Relaxed structures: WP2

In WP2, one W atom in 12 was replaced by Sc, Fe or Au. All runs used one cell of 36 atoms, in which the atoms and the lattice relaxed.

Sc substituting for W in WP2 (Cmc21), 1 in 12, relaxed in r2SCAN:
36
Lattice="-4.8188 -5.6176 -5.0022 4.8188 5.605 -4.9881 4.8188 -5.6176 -5.0022" pbc="T T T"
P 3.214 -6.394 -13.069
W 4.822 -4.571 -12.472
P 1.606 -2.266 -11.478
P 4.819 -2.236 -11.487
P 3.172 -4.841 -10.546
W 1.606 -6.693 -9.998
W 0 -1.047 -9.971
W 3.212 -1.047 -9.971
W 6.425 -1.042 -9.958
P 1.606 -9.002 -9.001
P 6.425 -3.351 -9.008
P -0.059 -3.327 -9.007
P 3.272 -3.327 -9.007
P -0.098 -6.464 -8.156
P 3.311 -6.464 -8.156
P 4.817 -0.776 -8.067
P 1.606 -0.771 -8.047
Sc 1.606 -4.634 -7.557
W -1.635 -4.582 -7.502
W 4.847 -4.582 -7.502
W 3.209 1.046 -7.469
W 6.425 1.04 -7.48
P -1.595 -2.257 -6.502
P 4.807 -2.257 -6.502
P 1.606 -2.246 -6.472
P 3.212 3.382 -6.485
P -0.05 -4.868 -5.591
P 3.263 -4.868 -5.591
P -3.213 -4.837 -5.595
P 1.606 0.802 -5.581
P 4.859 0.777 -5.544
W 0.02 -1.042 -4.999
W 3.193 -1.042 -4.999
P 0.002 -3.386 -4.011
P 3.21 -3.386 -4.011
P 1.606 -0.794 -3.085

Sc substituting for W in WP2 (Cmc21), 1 in 12, relaxed in PBEsol:
36
Lattice="-4.7611 -5.5964 -4.9624 4.7611 5.5847 -4.9492 4.7611 -5.5964 -4.9624" pbc="T T T"
P 3.177 -6.377 -12.965
W 4.761 -4.553 -12.377
P 1.587 -2.284 -11.379
P 4.76 -2.257 -11.386
P 3.135 -4.811 -10.458
W 1.587 -6.663 -9.922
W 0 -1.036 -9.899
W 3.174 -1.036 -9.899
W 6.348 -1.032 -9.889
P 1.587 -8.941 -8.925
P -0.051 -3.286 -8.921
P 3.225 -3.286 -8.921
P 6.348 -3.309 -8.931
P -0.095 -6.449 -8.084
P 3.269 -6.449 -8.084
P 1.587 -0.775 -7.982
P 4.759 -0.781 -8.002
W -1.614 -4.566 -7.45
Sc 1.587 -4.631 -7.508
W 4.788 -4.566 -7.45
W 3.174 1.043 -7.414
W 6.348 1.035 -7.426
P -1.576 -2.278 -6.448
P 1.587 -2.279 -6.424
P 4.75 -2.278 -6.448
P 3.176 3.339 -6.424
P -0.038 -4.832 -5.555
P 3.212 -4.832 -5.555
P -3.174 -4.809 -5.55
P 1.587 0.806 -5.534
P 4.8 0.786 -5.496
W 0.017 -1.038 -4.971
W 3.157 -1.038 -4.971
P 0.002 -3.345 -3.977
P 3.172 -3.345 -3.977
P 1.587 -0.804 -3.063

Sc substituting for W in WP2 (Cmc21), 1 in 12, relaxed in HSE06:
36
Lattice="-4.787 -5.5925 -4.9691 4.787 5.5806 -4.9557 4.787 -5.5925 -4.9691" pbc="T T T"
P 3.195 -6.367 -12.981
W 4.789 -4.552 -12.391
P 1.596 -2.264 -11.4
P 4.786 -2.238 -11.406
P 3.149 -4.811 -10.474
W 1.596 -6.657 -9.933
W 0 -1.036 -9.91
W 3.192 -1.036 -9.91
W 6.383 -1.03 -9.899
P 1.596 -8.953 -8.941
P -0.056 -3.3 -8.942
P 3.247 -3.3 -8.942
P 6.383 -3.324 -8.946
P -0.102 -6.447 -8.1
P 3.293 -6.447 -8.1
P 1.596 -0.772 -7.989
P 4.784 -0.774 -8.011
W -1.621 -4.566 -7.458
Sc 1.596 -4.62 -7.519
W 4.812 -4.566 -7.458
W 3.19 1.04 -7.422
W 6.383 1.032 -7.433
P -1.583 -2.257 -6.46
P 4.775 -2.257 -6.46
P 1.596 -2.253 -6.427
P 3.192 3.355 -6.437
P -3.191 -4.811 -5.557
P -0.05 -4.839 -5.554
P 3.241 -4.839 -5.554
P 1.596 0.803 -5.539
P 4.829 0.781 -5.505
W 0.018 -1.035 -4.971
W 3.174 -1.035 -4.971
P 0.002 -3.359 -3.985
P 3.19 -3.359 -3.985
P 1.596 -0.795 -3.064

Sc substituting for W in WP2 (Cmc21), 1 in 12, relaxed in HSEsol:
36
Lattice="-4.7508 -5.5682 -4.9404 4.7508 5.5559 -4.9266 4.7508 -5.5682 -4.9404" pbc="T T T"
P 3.171 -6.341 -12.905
W 4.752 -4.532 -12.32
P 1.584 -2.262 -11.332
P 4.75 -2.235 -11.336
P 3.125 -4.787 -10.412
W 1.584 -6.626 -9.876
W 0 -1.031 -9.853
W 3.167 -1.031 -9.853
W 6.334 -1.023 -9.842
P 1.584 -8.907 -8.888
P -0.052 -3.279 -8.885
P 3.219 -3.279 -8.885
P 6.334 -3.302 -8.892
P -0.103 -6.423 -8.053
P 3.27 -6.423 -8.053
P 4.747 -0.773 -7.964
P 1.584 -0.77 -7.943
Sc 1.584 -4.606 -7.477
W -1.607 -4.546 -7.416
W 4.774 -4.546 -7.416
W 3.166 1.036 -7.379
W 6.334 1.027 -7.39
P -1.571 -2.256 -6.422
P 1.584 -2.255 -6.391
P 4.738 -2.256 -6.422
P 3.168 3.333 -6.396
P -3.167 -4.788 -5.525
P -0.047 -4.814 -5.524
P 3.214 -4.814 -5.524
P 1.584 0.801 -5.506
P 4.793 0.781 -5.472
W 0.016 -1.032 -4.946
W 3.151 -1.032 -4.946
P 0.002 -3.337 -3.961
P 3.166 -3.337 -3.961
P 1.584 -0.794 -3.047

Fe substituting for W in WP2 (Cmc21), 1 in 12, spin-polarized, relaxed in r2SCAN:
36
Lattice="-4.7455 -5.5946 -4.9912 4.7455 5.5844 -4.9797 4.7455 -5.5946 -4.9912" pbc="T T T"
P 3.169 -6.373 -13.048
W 4.743 -4.546 -12.457
P 1.582 -2.262 -11.471
P 4.753 -2.238 -11.473
P 3.13 -4.822 -10.552
W 1.582 -6.66 -9.979
W 0.005 -1.06 -9.96
W 3.158 -1.06 -9.96
W 6.327 -1.06 -9.95
P 1.582 -8.953 -8.988
P 6.327 -3.341 -8.981
P 0.063 -3.364 -8.948
P 3.101 -3.364 -8.948
P -0.009 -6.366 -8.096
P 3.173 -6.366 -8.096
P 4.74 -0.778 -8.057
P 1.582 -0.782 -8.033
W -1.578 -4.563 -7.48
W 4.742 -4.563 -7.48
Fe 1.582 -4.447 -7.473
W 3.166 1.049 -7.466
W 6.327 1.036 -7.475
P -1.571 -2.262 -6.495
P 1.582 -2.272 -6.459
P 4.735 -2.262 -6.495
P 3.156 3.356 -6.482
P -3.164 -4.826 -5.578
P 0.019 -4.843 -5.614
P 3.145 -4.843 -5.614
P 1.582 0.782 -5.561
P 4.779 0.773 -5.561
W -0.002 -1.049 -4.979
W 3.166 -1.049 -4.979
P 0.005 -3.363 -4.022
P 3.158 -3.363 -4.022
P 1.582 -0.793 -3.079

Fe substituting for W in WP2 (Cmc21), 1 in 12, spin-polarized, relaxed in PBEsol:
36
Lattice="-4.6985 -5.556 -4.9385 4.6985 5.5552 -4.9376 4.6985 -5.556 -4.9385" pbc="T T T"
P 3.136 -6.333 -12.921
W 4.696 -4.509 -12.346
P 1.566 -2.267 -11.356
P 4.699 -2.249 -11.358
P 3.119 -4.766 -10.447
W 1.566 -6.584 -9.864
W 0.004 -1.048 -9.871
W 3.128 -1.048 -9.871
W 6.265 -1.034 -9.887
P 1.566 -8.856 -8.889
P 6.265 -3.28 -8.892
P 0.067 -3.32 -8.832
P 3.066 -3.32 -8.832
P 0 -6.313 -7.993
P 3.132 -6.313 -7.993
P 1.566 -0.782 -7.967
P 4.695 -0.777 -7.982
W -1.566 -4.528 -7.412
W 4.698 -4.528 -7.412
Fe 1.566 -4.413 -7.398
W 3.135 1.047 -7.407
W 6.265 1.03 -7.407
P -1.568 -2.268 -6.423
P 1.566 -2.302 -6.423
P 4.7 -2.268 -6.423
P 3.132 3.307 -6.42
P 0.019 -4.788 -5.561
P 3.114 -4.788 -5.561
P -3.132 -4.784 -5.515
P 1.566 0.785 -5.508
P 4.711 0.79 -5.509
W -0.004 -1.047 -4.944
W 3.136 -1.047 -4.944
P 0.007 -3.31 -3.969
P 3.126 -3.31 -3.969
P 1.566 -0.803 -3.053

Fe substituting for W in WP2 (Cmc21), 1 in 12, spin-polarized, relaxed in HSE06:
36
Lattice="-4.7178 -5.5803 -4.9685 4.7178 5.5652 -4.9516 4.7178 -5.5803 -4.9685" pbc="T T T"
P 3.152 -6.362 -12.981
W 4.715 -4.54 -12.395
P 1.573 -2.269 -11.411
P 4.727 -2.241 -11.411
P 3.105 -4.811 -10.496
W 1.573 -6.648 -9.939
W 0.006 -1.055 -9.912
W 3.139 -1.055 -9.912
W 6.29 -1.054 -9.893
P 1.573 -8.924 -8.945
P 0.058 -3.339 -8.92
P 3.087 -3.339 -8.92
P 6.29 -3.325 -8.937
P -0.017 -6.364 -8.064
P 3.163 -6.364 -8.064
P 1.573 -0.792 -7.982
P 4.711 -0.782 -8.012
Fe 1.573 -4.484 -7.459
W -1.571 -4.555 -7.448
W 4.717 -4.555 -7.448
W 3.148 1.041 -7.427
W 6.29 1.027 -7.441
P -1.557 -2.265 -6.463
P 4.703 -2.265 -6.463
P 1.573 -2.269 -6.406
P 3.136 3.339 -6.443
P -3.145 -4.804 -5.552
P 0.009 -4.833 -5.58
P 3.136 -4.833 -5.581
P 1.573 0.789 -5.528
P 4.758 0.769 -5.527
W 0 -1.04 -4.955
W 3.145 -1.04 -4.955
P 0.006 -3.347 -4.003
P 3.14 -3.347 -4.003
P 1.573 -0.795 -3.059

Fe substituting for W in WP2 (Cmc21), 1 in 12, spin-polarized, relaxed in HSEsol:
36
Lattice="-4.6794 -5.5551 -4.9412 4.6794 5.5406 -4.925 4.6794 -5.5551 -4.9412" pbc="T T T"
P 3.127 -6.336 -12.91
W 4.677 -4.519 -12.33
P 1.56 -2.265 -11.348
P 4.689 -2.238 -11.349
P 3.079 -4.786 -10.44
W 1.56 -6.62 -9.89
W 0.005 -1.049 -9.859
W 3.114 -1.049 -9.859
W 6.239 -1.049 -9.84
P 1.56 -8.878 -8.897
P 0.07 -3.321 -8.865
P 3.05 -3.321 -8.865
P 6.239 -3.304 -8.884
P -0.005 -6.33 -8.016
P 3.124 -6.33 -8.016
P 4.672 -0.781 -7.969
P 1.56 -0.791 -7.94
W -1.551 -4.535 -7.409
Fe 1.56 -4.465 -7.411
W 4.671 -4.535 -7.409
W 3.122 1.036 -7.389
W 6.239 1.023 -7.404
P -1.543 -2.264 -6.427
P 1.56 -2.269 -6.372
P 4.662 -2.264 -6.427
P 3.11 3.317 -6.408
P 0.016 -4.807 -5.55
P 3.103 -4.807 -5.55
P -3.12 -4.781 -5.524
P 1.56 0.787 -5.498
P 4.72 0.769 -5.499
W -0.002 -1.034 -4.929
W 3.121 -1.034 -4.929
P 0.006 -3.322 -3.98
P 3.114 -3.322 -3.98
P 1.56 -0.793 -3.043

Au substituting for W in WP2 (Cmc21), 1 in 12, relaxed in r2SCAN:
36
Lattice="-4.7771 -5.6502 -5.0367 4.7771 5.6246 -5.008 4.7771 -5.6502 -5.0367" pbc="T T T"
P 3.196 -6.456 -13.136
W 4.775 -4.603 -12.555
P 1.592 -2.301 -11.562
P 4.809 -2.276 -11.545
P 3.114 -4.905 -10.655
W 1.592 -6.766 -10.085
W 0.002 -1.109 -10.032
W 3.183 -1.109 -10.032
W 6.369 -1.107 -9.969
P 1.592 -9.071 -9.079
P -0.094 -3.386 -9.112
P 3.279 -3.386 -9.112
P 6.369 -3.401 -9.045
P -0.054 -6.511 -8.199
P 3.238 -6.512 -8.199
P 1.592 -0.757 -8.109
P 4.766 -0.805 -8.099
W -1.598 -4.635 -7.536
W 4.782 -4.635 -7.536
Au 1.592 -4.198 -7.545
W 3.187 1.048 -7.518
W 6.369 1.03 -7.535
P -1.571 -2.302 -6.541
P 4.756 -2.302 -6.541
P 3.153 3.374 -6.508
P 1.592 -2.123 -6.443
P -3.185 -4.893 -5.634
P -0.01 -4.945 -5.613
P 3.195 -4.945 -5.613
P 4.848 0.745 -5.618
P 1.592 0.787 -5.599
W -0.007 -1.056 -5.003
W 3.192 -1.056 -5.003
P 0.007 -3.411 -4.062
P 3.178 -3.411 -4.062
P 1.592 -0.799 -3.095

Au substituting for W in WP2 (Cmc21), 1 in 12, relaxed in PBEsol:
36
Lattice="-4.7258 -5.6213 -4.9966 4.7258 5.602 -4.9751 4.7258 -5.6213 -4.9966" pbc="T T T"
P 3.161 -6.427 -13.034
W 4.723 -4.574 -12.467
P 1.575 -2.312 -11.468
P 4.758 -2.285 -11.454
P 3.09 -4.865 -10.579
W 1.575 -6.723 -10.013
W 0 -1.093 -9.963
W 3.151 -1.093 -9.963
W 6.301 -1.088 -9.904
P 1.575 -8.992 -9.002
P 6.301 -3.352 -8.97
P -0.11 -3.342 -9.041
P 3.261 -3.342 -9.041
P -0.041 -6.472 -8.125
P 3.192 -6.472 -8.125
P 1.575 -0.764 -8.052
P 4.715 -0.806 -8.037
W -1.585 -4.612 -7.483
W 4.736 -4.612 -7.483
Au 1.575 -4.221 -7.508
W 3.153 1.048 -7.47
W 6.301 1.029 -7.488
P -1.557 -2.317 -6.486
P 4.708 -2.317 -6.486
P 3.119 3.337 -6.458
P 1.575 -2.146 -6.395
P -3.151 -4.858 -5.584
P -0.011 -4.904 -5.567
P 3.161 -4.904 -5.567
P 1.575 0.794 -5.557
P 4.787 0.756 -5.582
W -0.009 -1.045 -4.974
W 3.16 -1.045 -4.974
P 0.008 -3.36 -4.024
P 3.143 -3.36 -4.024
P 1.575 -0.813 -3.073

Au substituting for W in WP2 (Cmc21), 1 in 12, relaxed in HSE06:
36
Lattice="-4.7417 -5.6254 -5.0092 4.7417 5.5987 -4.9793 4.7417 -5.6254 -5.0092" pbc="T T T"
P 3.175 -6.431 -13.059
W 4.738 -4.587 -12.487
P 1.581 -2.299 -11.498
P 4.775 -2.274 -11.477
P 3.084 -4.878 -10.597
W 1.581 -6.738 -10.04
W 0.003 -1.098 -9.978
W 3.158 -1.098 -9.978
W 6.322 -1.097 -9.912
P -0.088 -3.362 -9.065
P 3.249 -3.362 -9.065
P 1.581 -9.023 -9.03
P 6.322 -3.379 -8.991
P -0.05 -6.488 -8.153
P 3.211 -6.488 -8.153
P 1.581 -0.766 -8.052
P 4.727 -0.806 -8.05
W -1.577 -4.619 -7.497
W 4.739 -4.619 -7.497
Au 1.581 -4.207 -7.521
W 3.164 1.039 -7.478
W 6.322 1.022 -7.499
P -1.553 -2.303 -6.505
P 4.714 -2.303 -6.505
P 3.128 3.352 -6.468
P 1.581 -2.139 -6.394
P -3.161 -4.865 -5.602
P -0.009 -4.919 -5.576
P 3.17 -4.919 -5.576
P 4.819 0.747 -5.588
P 1.581 0.79 -5.565
W -0.009 -1.043 -4.978
W 3.17 -1.043 -4.978
P 0.007 -3.381 -4.039
P 3.155 -3.381 -4.039
P 1.581 -0.799 -3.077

Au substituting for W in WP2 (Cmc21), 1 in 12, relaxed in HSEsol:
36
Lattice="-4.7097 -5.5976 -4.9802 4.7097 5.5721 -4.9517 4.7097 -5.5976 -4.9802" pbc="T T T"
P 3.155 -6.401 -12.983
W 4.706 -4.562 -12.417
P 1.57 -2.293 -11.432
P 4.744 -2.267 -11.41
P 3.064 -4.852 -10.538
W 1.57 -6.702 -9.986
W 0.003 -1.09 -9.923
W 3.137 -1.09 -9.923
W 6.28 -1.09 -9.854
P 1.57 -8.972 -8.978
P -0.084 -3.341 -9.012
P 3.224 -3.341 -9.012
P 6.28 -3.357 -8.937
P -0.043 -6.454 -8.106
P 3.183 -6.454 -8.106
P 1.57 -0.762 -8.01
P 4.695 -0.804 -8.003
W -1.564 -4.598 -7.455
W 4.704 -4.598 -7.455
Au 1.57 -4.19 -7.47
W 6.28 1.016 -7.459
W 3.143 1.035 -7.437
P -1.542 -2.3 -6.467
P 4.681 -2.3 -6.467
P 1.57 -2.131 -6.36
P 3.105 3.33 -6.43
P -3.14 -4.84 -5.571
P 4.786 0.746 -5.558
P -0.006 -4.891 -5.542
P 3.146 -4.891 -5.542
P 1.57 0.789 -5.534
W -0.009 -1.037 -4.951
W 3.149 -1.037 -4.951
P 0.008 -3.356 -4.014
P 3.132 -3.356 -4.014
P 1.57 -0.798 -3.061
